Relaxed structures from a DFT study of Cd on Zr's site in ZrO2 (P42/nmc)

They can include metastable forms and reference structures, such as a clean host or a free molecule. Learned potentials proposed many of the starting structures, and made any amorphous part.

A periodic cell (CdO40Zr19, charge -2), relaxed in r2SCAN:
60
Lattice="3.6008 7.2017 -5.2272 3.6008 7.2017 5.2272 7.2017 -3.6008 -5.2272" pbc="T T T"
O 9.888 2.612 -8.131
O 8.147 4.527 -7.565
Zr 6.344 4.508 -6.513
Zr 9.95 4.516 -6.527
O 6.363 2.694 -5.538
O 9.845 2.703 -5.538
O 6.337 6.323 -5.498
O 9.854 6.329 -5.539
O 13.533 9.857 -5.507
O 8.101 8.127 -4.997
O 8.121 0.888 -4.931
O 4.591 4.494 -4.936
O 8.082 4.51 -4.93
O 11.616 8.113 -4.941
Zr 8.106 -0.937 -3.933
Zr 4.469 2.694 -3.913
Zr 8.102 2.698 -3.921
Zr 4.497 6.301 -3.918
Zr 8.1 6.334 -3.93
Zr 11.708 6.3 -3.926
Zr 8.106 9.895 -3.918
Zr 11.703 9.899 -3.924
O 6.31 -0.809 -2.91
O 6.292 2.681 -2.913
O 9.916 2.722 -2.914
O 6.3 6.137 -2.938
O 9.899 6.21 -2.91
O 9.919 9.989 -2.902
O 6.306 10.064 -2.937
O 2.676 2.697 -2.849
O 4.415 8.097 -2.464
O 8.194 8.105 -2.466
O 4.482 0.934 -2.348
O 8.111 0.964 -2.306
O 8.1 4.44 -2.307
O 4.474 4.451 -2.307
O 11.662 8.076 -2.338
O 8.134 11.755 -2.307
Zr 2.705 0.9 -1.31
Zr 6.297 0.939 -1.331
Zr 2.664 4.491 -1.288
Zr 6.287 4.543 -1.318
Zr 9.914 4.459 -1.331
Cd 6.304 8.1 -1.31
Zr 9.862 8.083 -1.301
Zr 6.322 11.655 -1.315
O 2.67 2.677 -0.271
O 6.281 2.741 -0.278
O 9.958 6.27 -0.311
O 6.311 6.21 -0.153
O 6.3 9.987 -0.152
O 0.904 0.871 0.231
O 4.412 4.504 0.292
O 8.193 4.484 0.286
O 4.341 8.102 0.32
O 8.265 8.096 0.319
Zr 4.537 6.301 1.314
Zr 8.1 6.296 1.3
O 6.331 6.304 2.379
O 4.526 8.071 2.881

A periodic cell (CdO40Zr19), relaxed in r2SCAN:
60
Lattice="3.6008 7.2017 -5.2272 3.6008 7.2017 5.2272 7.2017 -3.6008 -5.2272" pbc="T T T"
O 9.98 2.907 -8.111
O 7.996 4.51 -7.677
Zr 6.227 4.483 -6.565
Zr 9.619 4.545 -6.483
O 6.365 2.689 -5.577
O 9.794 2.707 -5.497
O 6.263 6.274 -5.51
O 9.781 6.387 -5.508
O 13.578 9.839 -5.522
O 8.015 8.147 -5.051
O 8.092 0.934 -5.036
O 4.563 4.408 -5.041
O 8.065 4.533 -5.008
O 11.645 8.173 -5.027
O 4.584 8.075 -4.733
Zr 8.102 -0.814 -4.011
Zr 8.096 2.72 -3.957
Zr 4.534 6.166 -4.007
Zr 4.488 2.627 -3.949
Zr 8.138 6.375 -3.932
Zr 11.792 6.447 -3.908
Zr 8.085 9.879 -3.943
Zr 11.757 9.978 -3.943
O 9.917 9.972 -2.963
O 6.374 -1.131 -2.906
O 6.278 2.709 -2.926
O 9.869 2.706 -2.904
O 9.963 6.239 -2.927
O 6.277 6.273 -2.905
O 6.263 9.933 -2.902
O 2.731 2.644 -2.832
O 8.306 8.097 -2.558
O 4.524 0.823 -2.398
O 8.046 0.896 -2.417
O 4.469 4.526 -2.41
O 8.092 4.521 -2.393
O 11.777 8.142 -2.45
O 8.057 11.718 -2.404
Zr 9.889 4.462 -1.36
Zr 6.283 4.585 -1.356
Zr 9.963 8.081 -1.359
Zr 2.709 0.881 -1.302
Zr 6.284 0.975 -1.318
Zr 2.733 4.529 -1.279
Cd 6.571 8.082 -1.332
Zr 6.233 11.626 -1.339
O 4.462 8.097 -1.088
O 2.627 2.72 -0.296
O 6.258 2.766 -0.317
O 10.038 6.275 -0.349
O 6.303 6.186 -0.102
O 6.249 9.982 -0.127
O 4.393 4.492 0.221
O 8.228 4.497 0.191
O 8.302 8.057 0.263
O 4.332 8.118 0.386
Zr 8.091 6.267 1.298
Zr 4.536 6.198 1.355
O 6.302 6.301 2.392
O 4.516 8.038 2.909

A periodic cell (CdO40Zr19, charge +2), relaxed in r2SCAN:
60
Lattice="3.6008 7.2017 -5.2272 3.6008 7.2017 5.2272 7.2017 -3.6008 -5.2272" pbc="T T T"
O 9.977 2.925 -8.103
O 7.916 4.433 -7.704
Zr 6.183 4.494 -6.535
Zr 9.576 4.506 -6.529
O 9.706 6.349 -5.556
O 6.299 2.711 -5.516
O 9.855 2.705 -5.476
O 6.263 6.257 -5.472
O 13.545 9.85 -5.508
O 4.476 4.416 -5.054
O 8.072 0.968 -5.049
O 8.051 4.501 -5.04
O 11.715 8.087 -5.041
O 8.013 8.153 -5.036
Zr 8.067 -0.804 -4.042
Zr 4.577 2.579 -3.984
Zr 4.476 6.181 -4.03
Zr 8.166 6.342 -3.979
Zr 8.022 9.894 -3.955
Zr 11.726 9.928 -3.978
Zr 8.11 2.723 -3.937
Zr 11.833 6.424 -3.811
O 6.354 -1.184 -2.927
O 6.311 2.7 -2.874
O 9.884 2.745 -2.872
O 6.279 6.445 -2.882
O 9.953 6.381 -2.944
O 9.87 9.785 -2.927
O 6.227 9.903 -2.902
O 2.819 2.729 -2.839
O 8.229 8.132 -2.496
O 4.526 0.817 -2.41
O 8.057 0.874 -2.43
O 4.567 4.62 -2.413
O 8.09 4.604 -2.434
O 11.824 8.159 -2.441
O 8.045 11.68 -2.443
Zr 9.885 4.464 -1.354
Cd 6.477 8.056 -1.446
Zr 2.709 0.892 -1.283
Zr 6.293 0.952 -1.32
Zr 2.796 4.547 -1.318
Zr 6.33 4.562 -1.286
Zr 10.004 8.098 -1.309
Zr 6.23 11.594 -1.322
O 4.475 8.156 -1.014
O 10.088 6.258 -0.368
O 6.343 2.735 -0.273
O 2.647 2.752 -0.295
O 6.32 9.846 -0.169
O 6.291 6.224 -0.077
O 4.461 4.477 0.198
O 8.203 4.502 0.173
O 8.335 8.009 0.238
O 1.008 0.872 0.438
O 4.298 8.135 0.404
Zr 4.519 6.177 1.344
Zr 8.05 6.269 1.311
O 6.262 6.311 2.442
O 4.523 8.179 2.883

A periodic cell (CdO40Zr19, charge -1, atomic moments summing to 0.9 μB), relaxed in r2SCAN:
60
Lattice="3.6008 7.2017 -5.2272 3.6008 7.2017 5.2272 7.2017 -3.6008 -5.2272" pbc="T T T"
O 9.907 2.666 -8.108
O 8.137 4.53 -7.568
Zr 6.33 4.506 -6.519
Zr 9.931 4.517 -6.503
O 6.334 2.685 -5.523
O 9.853 2.699 -5.511
O 6.322 6.321 -5.493
O 9.869 6.34 -5.515
O 13.532 9.875 -5.494
O 8.118 0.898 -4.956
O 8.086 8.126 -5.021
O 11.661 8.115 -4.961
O 4.574 4.502 -4.945
O 8.1 4.512 -4.945
Zr 8.128 -0.897 -3.927
Zr 4.457 2.721 -3.915
Zr 8.099 2.707 -3.923
Zr 4.514 6.307 -3.92
Zr 8.102 6.346 -3.934
Zr 11.696 6.299 -3.927
Zr 8.122 9.887 -3.919
Zr 11.728 9.904 -3.92
O 6.317 -0.868 -2.899
O 2.673 2.682 -2.857
O 6.283 2.683 -2.909
O 9.903 2.69 -2.892
O 6.31 6.156 -2.923
O 9.901 6.211 -2.894
O 9.931 9.99 -2.902
O 6.32 10.053 -2.935
O 8.21 8.109 -2.494
O 4.495 0.911 -2.375
O 4.469 8.1 -2.413
O 11.677 8.091 -2.358
O 8.096 0.934 -2.338
O 8.099 4.428 -2.318
O 4.471 4.456 -2.33
O 8.132 11.748 -2.314
Zr 2.709 0.899 -1.317
Zr 6.294 0.929 -1.343
Zr 2.669 4.501 -1.285
Zr 6.282 4.516 -1.332
Zr 9.902 4.484 -1.314
Cd 6.346 8.097 -1.281
Zr 9.883 8.092 -1.329
Zr 6.31 11.694 -1.337
O 2.672 2.69 -0.28
O 6.293 2.719 -0.278
O 9.916 6.304 -0.294
O 6.293 6.2 -0.153
O 6.288 9.994 -0.166
O 0.895 0.896 0.265
O 4.441 4.503 0.278
O 8.179 4.482 0.276
O 4.337 8.102 0.329
O 8.152 8.099 0.274
Zr 4.52 6.305 1.327
Zr 8.098 6.269 1.311
O 6.324 6.305 2.38
O 4.514 8.056 2.897

A periodic cell (CdO40Zr19, charge +1, atomic moments summing to 0.9 μB), relaxed in r2SCAN:
60
Lattice="3.6008 7.2017 -5.2272 3.6008 7.2017 5.2272 7.2017 -3.6008 -5.2272" pbc="T T T"
O 9.99 2.92 -8.103
O 7.979 4.493 -7.692
Zr 6.207 4.48 -6.575
Zr 9.609 4.534 -6.501
O 6.359 2.699 -5.555
O 9.819 2.707 -5.48
O 6.275 6.264 -5.52
O 9.778 6.37 -5.516
O 13.571 9.853 -5.506
O 4.546 4.411 -5.053
O 8.089 0.933 -5.042
O 8.066 4.516 -5.032
O 8.023 8.139 -5.039
O 11.655 8.173 -5.034
O 4.619 8.076 -4.744
Zr 8.089 -0.823 -4.014
Zr 4.497 2.619 -3.956
Zr 8.094 2.715 -3.952
Zr 4.529 6.169 -4.018
Zr 8.126 6.338 -3.965
Zr 8.093 9.895 -3.969
Zr 11.805 6.468 -3.89
Zr 11.755 9.975 -3.939
O 6.368 -1.145 -2.907
O 6.288 2.687 -2.913
O 9.864 2.714 -2.88
O 6.277 6.324 -2.911
O 9.952 6.306 -2.921
O 6.265 9.857 -2.883
O 9.905 9.909 -2.947
O 2.747 2.663 -2.815
O 8.281 8.083 -2.529
O 4.518 0.811 -2.407
O 8.067 0.865 -2.424
O 4.499 4.543 -2.418
O 8.087 4.545 -2.423
O 11.799 8.156 -2.444
O 8.035 11.693 -2.426
Zr 9.87 4.463 -1.362
Cd 6.518 8.095 -1.414
Zr 2.704 0.894 -1.293
Zr 6.287 0.96 -1.325
Zr 2.762 4.536 -1.289
Zr 6.297 4.582 -1.339
Zr 9.997 8.087 -1.312
Zr 6.233 11.628 -1.31
O 4.475 8.104 -1.022
O 2.658 2.739 -0.278
O 6.253 2.756 -0.31
O 10.041 6.264 -0.332
O 6.314 6.239 -0.131
O 6.253 9.961 -0.12
O 4.439 4.506 0.208
O 8.19 4.497 0.173
O 8.3 8.061 0.237
O 4.325 8.133 0.421
Zr 8.075 6.283 1.288
Zr 4.506 6.202 1.36
O 6.279 6.288 2.379
O 4.503 8.069 2.917

A periodic cell (CdO40Zr19, charge +2), relaxed in r2SCAN:
60
Lattice="3.6008 7.2017 -5.2272 3.6008 7.2017 5.2272 7.2017 -3.6008 -5.2272" pbc="T T T"
O 9.727 2.566 -8.019
O 10.1 6.193 -7.883
O 10.75 3.62 -7.849
O 8.058 4.597 -7.567
Zr 6.21 4.43 -6.619
Zr 9.678 4.595 -6.274
O 6.337 2.664 -5.537
O 6.213 6.239 -5.52
O 9.754 2.693 -5.402
O 13.542 9.885 -5.447
O 9.831 6.36 -5.296
O 4.509 4.383 -5.157
O 8.075 0.893 -5.033
O 7.973 8.1 -4.993
O 11.629 8.073 -5.023
O 8.032 4.551 -4.934
Zr 4.563 6.181 -4.165
Zr 8.089 -0.834 -4.019
Zr 4.35 2.644 -4.017
Zr 11.507 9.771 -3.954
Zr 8.025 2.713 -3.926
Zr 11.719 6.226 -3.895
Zr 7.975 9.89 -3.925
Zr 8.064 6.388 -3.81
Zr 4.629 -0.848 -3.695
O 6.165 2.702 -2.903
O 9.832 10.004 -2.909
O 2.675 2.543 -2.803
O 9.835 2.758 -2.83
O 9.854 6.231 -2.769
O 6.189 6.273 -2.775
O 6.168 9.877 -2.838
O 4.321 4.472 -2.579
O 8.166 8.141 -2.478
O 7.99 11.708 -2.481
O 8.053 1.019 -2.404
O 8.017 4.434 -2.363
O 11.662 8.084 -2.444
O 4.548 0.761 -2.32
Zr 6.083 4.347 -1.573
Zr 9.844 4.491 -1.37
Zr 2.672 0.887 -1.307
Zr 6.333 0.878 -1.27
Zr 2.649 4.531 -1.264
Zr 9.827 8.024 -1.284
Cd 6.262 8.052 -1.291
Zr 6.231 11.655 -1.303
O 6.293 2.698 -0.26
O 2.739 2.758 -0.231
O 9.909 6.274 -0.154
O 6.197 9.976 -0.113
O 7.17 5.36 0.001
O 4.54 4.639 0.066
O 4.453 8.016 0.141
O 8.294 4.423 0.25
O 1.03 0.921 0.291
O 8.103 8.03 0.269
Zr 4.36 6.294 1.369
O 6.237 6.39 2.257
O 4.445 8.095 2.847

A periodic cell (CdO40Zr19, charge +1, atomic moments summing to 0.9 μB), relaxed in r2SCAN:
60
Lattice="3.6008 7.2017 -5.2272 3.6008 7.2017 5.2272 7.2017 -3.6008 -5.2272" pbc="T T T"
O 9.727 2.582 -8.014
O 8.075 4.443 -7.566
Zr 9.893 4.408 -6.551
Zr 6.269 4.343 -6.543
O 9.911 6.215 -5.464
O 6.321 6.257 -5.519
O 6.318 2.609 -5.446
O 9.955 2.653 -5.428
O 13.449 9.841 -5.44
O 4.531 4.445 -4.968
O 8.114 4.412 -4.97
O 8.118 8.039 -5.027
O 8.124 0.835 -4.924
O 11.649 8.04 -4.927
Zr 4.571 2.612 -3.966
Zr 8.386 6.226 -3.958
O 6.287 6.292 -4.038
Zr 8.083 -1.03 -3.926
Zr 8.095 2.619 -3.912
Zr 4.181 6.268 -3.948
Zr 11.868 6.288 -3.857
Zr 7.997 9.773 -3.891
Zr 11.565 9.822 -3.88
O 6.313 -0.94 -2.828
O 2.835 2.748 -2.755
O 6.303 2.719 -2.801
O 9.869 2.807 -2.843
O 10.036 6.197 -2.809
O 6.25 9.928 -2.838
O 9.809 9.851 -2.791
O 4.397 7.916 -2.511
O 4.519 0.859 -2.381
O 8.11 7.889 -2.449
O 8.097 0.933 -2.31
O 8.004 4.735 -2.311
O 4.599 4.789 -2.29
O 11.683 8.006 -2.298
O 8.058 11.713 -2.328
Zr 6.306 0.829 -1.305
Zr 2.743 0.95 -1.334
Zr 2.723 4.489 -1.258
Zr 9.935 4.467 -1.345
Cd 6.253 8.036 -1.275
Zr 9.849 7.974 -1.272
Zr 6.279 11.6 -1.271
Zr 6.298 4.363 -1.197
O 2.691 2.642 -0.2
O 6.287 2.607 -0.186
O 9.883 6.212 -0.213
O 6.282 6.172 -0.135
O 6.32 9.922 -0.091
O 0.853 0.837 0.146
O 4.473 4.388 0.307
O 8.055 4.416 0.301
O 8.223 8.032 0.301
O 4.49 8.056 0.273
Zr 8.093 6.242 1.344
Zr 4.524 6.207 1.351
O 6.314 6.241 2.46
O 4.583 8.09 2.829

A periodic cell (CdO40Zr19), relaxed in r2SCAN:
60
Lattice="3.6008 7.2017 -5.2272 3.6008 7.2017 5.2272 7.2017 -3.6008 -5.2272" pbc="T T T"
O 9.739 2.585 -8.014
O 8.086 4.456 -7.553
Zr 6.276 4.346 -6.55
Zr 9.916 4.414 -6.508
O 6.325 2.6 -5.466
O 6.322 6.267 -5.527
O 9.869 6.257 -5.49
O 9.905 2.628 -5.441
O 13.474 9.802 -5.449
O 8.111 8.066 -5.052
O 4.56 4.434 -4.956
O 8.12 0.822 -4.909
O 8.107 4.42 -4.947
O 11.643 8.021 -4.915
Zr 4.573 2.593 -3.977
O 6.293 6.322 -4.039
Zr 8.393 6.251 -3.956
Zr 8.07 -1.031 -3.926
Zr 8.092 2.61 -3.917
Zr 11.851 6.227 -3.881
Zr 4.187 6.252 -3.943
Zr 8.007 9.787 -3.897
Zr 11.585 9.802 -3.877
O 9.853 2.835 -2.851
O 6.252 9.937 -2.867
O 6.317 -0.932 -2.84
O 2.829 2.739 -2.777
O 6.304 2.713 -2.816
O 10.043 6.167 -2.81
O 9.822 9.887 -2.812
O 4.408 7.912 -2.485
O 8.167 7.911 -2.489
O 4.521 0.86 -2.399
O 8.11 0.942 -2.297
O 4.601 4.789 -2.274
O 7.986 4.77 -2.284
O 11.679 8.017 -2.289
O 8.055 11.715 -2.313
Zr 6.303 0.851 -1.323
Zr 2.763 0.953 -1.346
Zr 2.717 4.481 -1.263
Zr 9.916 4.451 -1.329
Cd 6.282 8.014 -1.312
Zr 9.853 7.968 -1.289
Zr 6.289 11.562 -1.256
Zr 6.299 4.409 -1.153
O 2.679 2.641 -0.215
O 6.302 2.623 -0.19
O 9.894 6.215 -0.229
O 6.286 6.171 -0.106
O 6.317 9.89 -0.108
O 0.828 0.83 0.171
O 4.451 4.403 0.319
O 8.128 4.39 0.304
O 8.238 8.016 0.299
O 4.34 8.061 0.33
Zr 8.075 6.211 1.335
Zr 4.512 6.264 1.338
O 6.31 6.238 2.471
O 4.593 8.075 2.865

A periodic cell (CdO96Zr47, charge -2), relaxed in r2SCAN:
144
Lattice="0 -7.2017 10.4544 7.2017 -10.8025 0 7.2017 10.8025 0" pbc="T T T"
O 0.907 0.897 0.208
O 4.497 0.899 0.209
O 4.502 -6.293 0.272
O 8.089 -6.309 0.282
O 4.511 -2.692 0.272
O 8.113 -2.707 0.293
O 11.693 -2.708 0.293
O 8.116 0.901 0.285
O 11.69 0.9 0.285
O 4.515 4.494 0.282
O 8.103 4.51 0.273
O 8.094 8.109 0.272
Zr 8.103 -8.137 1.306
Zr 4.501 -4.486 1.311
Zr 8.111 -4.517 1.328
Zr 11.696 -4.517 1.329
Zr 0.899 -0.872 1.304
Zr 4.503 -0.871 1.304
Zr 8.111 -0.903 1.319
Zr 11.695 -0.904 1.319
Zr 4.503 2.668 1.307
Zr 8.105 2.712 1.307
Zr 11.701 2.711 1.306
Zr 8.106 6.316 1.311
O 6.294 -8.023 2.319
O 9.903 -7.967 2.288
O 2.702 -4.513 2.318
O 6.301 -4.5 2.331
O 2.702 -1.032 2.283
O 6.31 -0.98 2.321
O 13.496 -0.979 2.323
O 9.903 2.689 2.333
O 6.311 2.779 2.321
O 6.305 6.302 2.334
O 9.903 -4.491 2.352
O 9.903 -0.891 2.358
O 8 -9.904 2.756
O 4.604 0.901 2.756
O 4.486 -6.282 2.88
O 8.1 -6.263 2.915
O 0.898 -2.739 2.909
O 4.504 -2.738 2.908
O 8.12 -2.723 2.903
O 11.689 -2.724 2.904
O 8.086 0.897 2.888
O 11.72 0.898 2.888
O 4.506 4.541 2.917
O 8.118 4.52 2.881
Zr 6.33 -9.906 3.913
Zr 9.903 -6.362 3.929
Zr 2.7 -6.261 3.921
Zr 6.293 -6.301 3.914
Zr 6.305 -2.702 3.918
Zr 9.904 -2.745 3.944
Zr 13.502 -2.702 3.92
Zr 2.701 -2.636 3.921
Cd 2.701 0.9 3.912
Zr 6.274 0.897 3.913
Zr 9.903 0.894 3.931
Zr 6.312 4.502 3.916
O 6.214 -11.705 4.93
O 6.212 -8.101 4.924
O 2.701 -4.446 4.95
O 6.39 -0.903 4.929
O 9.904 -0.927 4.944
O 6.393 2.7 4.925
O 9.902 2.725 4.924
O 9.904 -4.559 4.976
O 6.301 -4.502 4.951
O 13.506 -4.502 4.953
O 9.903 -8.026 5.097
O 2.703 -0.977 5.094
O 4.429 -9.904 5.516
O 4.474 -6.274 5.489
O 8.018 -6.32 5.519
O 11.79 -6.32 5.521
O 0.818 -2.682 5.517
O 4.585 -2.682 5.515
O 8.131 -2.73 5.517
O 11.677 -2.73 5.518
O 8.177 0.898 5.517
O 8.13 4.529 5.49
O 7.936 -9.903 5.553
O 4.669 0.901 5.553
Zr 8.13 -11.689 6.546
Zr 4.507 -8.092 6.507
Zr 8.132 -8.116 6.545
Zr 11.673 -8.115 6.547
Zr 0.895 -4.484 6.524
Zr 4.509 -4.483 6.523
Zr 8.102 -4.525 6.538
Zr 11.703 -4.524 6.539
Zr 4.476 -0.886 6.544
Zr 8.1 -0.906 6.522
Zr 11.705 -0.906 6.521
Zr 8.098 2.711 6.506
O 2.701 -8.092 7.544
O 6.299 -11.711 7.563
O 9.904 -11.68 7.636
O 6.298 -8.093 7.557
O 9.902 -8.123 7.638
O 2.702 -4.497 7.551
O 6.301 -4.499 7.567
O 9.903 -4.505 7.574
O 13.505 -4.5 7.568
O 6.306 -0.909 7.564
O 9.903 -0.911 7.563
O 6.307 2.708 7.556
O 8.112 -13.505 8.127
O 4.501 -9.902 8.114
O 8.104 -9.902 8.145
O 0.897 -6.296 8.082
O 4.506 -6.294 8.081
O 8.112 -6.301 8.127
O 11.693 -6.301 8.128
O 4.492 -2.702 8.126
O 8.1 -2.709 8.123
O 11.705 -2.708 8.124
O 4.501 0.9 8.146
O 8.103 0.9 8.114
Zr 2.7 -9.897 9.138
Zr 6.291 -9.901 9.149
Zr 2.702 -6.303 9.109
Zr 6.295 -6.306 9.129
Zr 13.511 -6.307 9.129
Zr 9.902 -2.692 9.142
Zr 6.313 0.9 9.149
Zr 6.304 -13.5 9.152
Zr 9.903 -9.911 9.187
Zr 9.902 -6.305 9.175
Zr 2.702 -2.703 9.169
Zr 6.3 -2.697 9.152
O 2.701 -8.095 10.149
O 6.288 -15.314 10.168
O 6.304 -11.699 10.174
O 9.903 -11.719 10.219
O 6.319 -8.096 10.171
O 9.904 -8.104 10.216
O 13.488 -8.096 10.17
O 2.702 -4.512 10.16
O 6.316 -4.511 10.169
O 9.903 -4.491 10.18
O 6.301 -0.897 10.175
O 9.903 -0.889 10.17

A periodic cell (CdO96Zr47), relaxed in r2SCAN:
144
Lattice="0 -7.2017 10.4544 7.2017 -10.8025 0 7.2017 10.8025 0" pbc="T T T"
O 0.857 0.918 0.149
O 4.516 -2.706 0.23
O 4.531 0.926 0.152
O 8.085 8.095 0.23
O 4.481 -6.303 0.269
O 8.073 -6.314 0.283
O 8.087 -2.708 0.277
O 11.691 -2.716 0.279
O 8.104 0.889 0.283
O 11.687 0.885 0.282
O 4.514 4.493 0.282
O 8.123 4.501 0.27
O 2.698 -0.84 1.149
Zr 0.594 -0.872 1.249
Zr 4.801 -0.87 1.249
Zr 8.103 -8.14 1.283
Zr 4.469 -4.513 1.267
Zr 8.086 -4.512 1.346
Zr 8.186 -0.917 1.296
Zr 11.616 -0.919 1.29
Zr 4.492 2.671 1.291
Zr 8.097 2.692 1.33
Zr 11.71 2.689 1.327
Zr 8.136 6.291 1.266
Zr 11.722 -4.511 1.357
O 6.324 -8.065 2.344
O 9.896 -7.955 2.304
O 9.9 -4.516 2.337
O 6.218 -4.355 2.334
O 6.28 2.734 2.342
O 6.387 6.43 2.341
O 2.7 -4.42 2.365
O 6.46 -0.945 2.388
O 9.905 -0.894 2.4
O 13.338 -0.948 2.391
O 9.905 2.756 2.358
O 8.015 -10.022 2.721
O 4.585 0.787 2.721
O 4.495 -6.262 2.87
O 8.061 -6.202 2.911
O 8.132 -2.761 2.906
O 11.679 -2.774 2.911
O 0.996 -2.384 2.888
O 4.4 -2.378 2.89
O 8.117 0.966 2.899
O 11.69 0.971 2.898
O 8.112 4.533 2.871
O 4.538 4.59 2.911
Zr 6.326 -9.899 3.921
Zr 2.702 -6.327 3.92
Zr 6.279 -6.31 3.942
Zr 9.899 -6.33 3.915
Zr 6.283 -2.688 3.908
Zr 9.904 -2.749 3.949
Zr 13.524 -2.687 3.915
Cd 2.7 0.936 3.893
Zr 6.274 0.902 3.917
Zr 6.323 4.496 3.939
Zr 2.701 -2.731 4.021
Zr 9.904 0.893 3.959
O 6.232 -8.099 4.948
O 6.363 2.703 4.945
O 6.274 -11.707 4.96
O 2.702 -4.513 4.991
O 6.263 -4.496 4.952
O 9.902 -4.538 4.995
O 13.535 -4.495 4.958
O 2.699 -0.953 5.018
O 6.334 -0.905 4.959
O 9.899 -0.931 4.973
O 9.9 2.703 4.987
O 9.904 -7.998 5.087
O 4.469 -9.915 5.513
O 7.951 -9.884 5.53
O 4.482 -6.308 5.484
O 8.02 -6.301 5.511
O 11.787 -6.299 5.511
O 0.87 -2.716 5.493
O 4.531 -2.715 5.493
O 8.084 -2.724 5.5
O 11.717 -2.72 5.504
O 4.654 0.915 5.528
O 8.136 0.89 5.513
O 8.12 4.496 5.484
Zr 8.127 -11.682 6.5
Zr 4.516 -8.112 6.538
Zr 8.142 -8.103 6.537
Zr 11.686 -8.103 6.531
Zr 0.886 -4.516 6.523
Zr 4.529 -4.518 6.521
Zr 8.11 -4.513 6.53
Zr 11.704 -4.513 6.532
Zr 4.485 -0.882 6.501
Zr 8.088 -0.914 6.52
Zr 11.727 -0.912 6.526
Zr 8.105 2.694 6.537
O 6.32 -11.709 7.576
O 9.907 -11.705 7.599
O 2.706 -8.111 7.64
O 6.307 -8.101 7.582
O 9.913 -8.123 7.637
O 2.708 -4.531 7.571
O 6.315 -4.516 7.577
O 9.905 -4.49 7.592
O 13.501 -4.52 7.577
O 6.293 -0.906 7.576
O 9.907 -0.885 7.584
O 6.311 2.705 7.584
O 8.115 -13.533 8.112
O 4.516 -9.926 8.094
O 8.118 -9.915 8.12
O 0.903 -6.286 8.054
O 4.517 -6.287 8.051
O 8.126 -6.302 8.118
O 11.688 -6.299 8.117
O 4.497 -2.725 8.112
O 8.104 -2.698 8.113
O 11.709 -2.699 8.114
O 4.497 0.884 8.122
O 8.098 0.875 8.094
Zr 6.318 -13.509 9.145
Zr 2.709 -10.02 9.083
Zr 6.314 -9.942 9.132
Zr 6.308 -6.276 9.116
Zr 13.514 -6.281 9.108
Zr 2.715 -6.176 9.055
Zr 9.907 -2.758 9.141
Zr 6.295 -2.703 9.143
Zr 6.304 0.857 9.13
Zr 9.91 -9.928 9.153
Zr 9.91 -6.315 9.162
Zr 2.705 -2.665 9.154
O 2.702 -8.087 10.129
O 6.254 -15.307 10.177
O 6.299 -11.722 10.182
O 9.886 -11.712 10.212
O 6.322 -8.1 10.195
O 9.897 -8.12 10.221
O 13.473 -8.107 10.198
O 2.695 -4.485 10.177
O 6.345 -4.498 10.181
O 9.903 -4.521 10.203
O 6.299 -0.919 10.186
O 9.905 -0.929 10.187
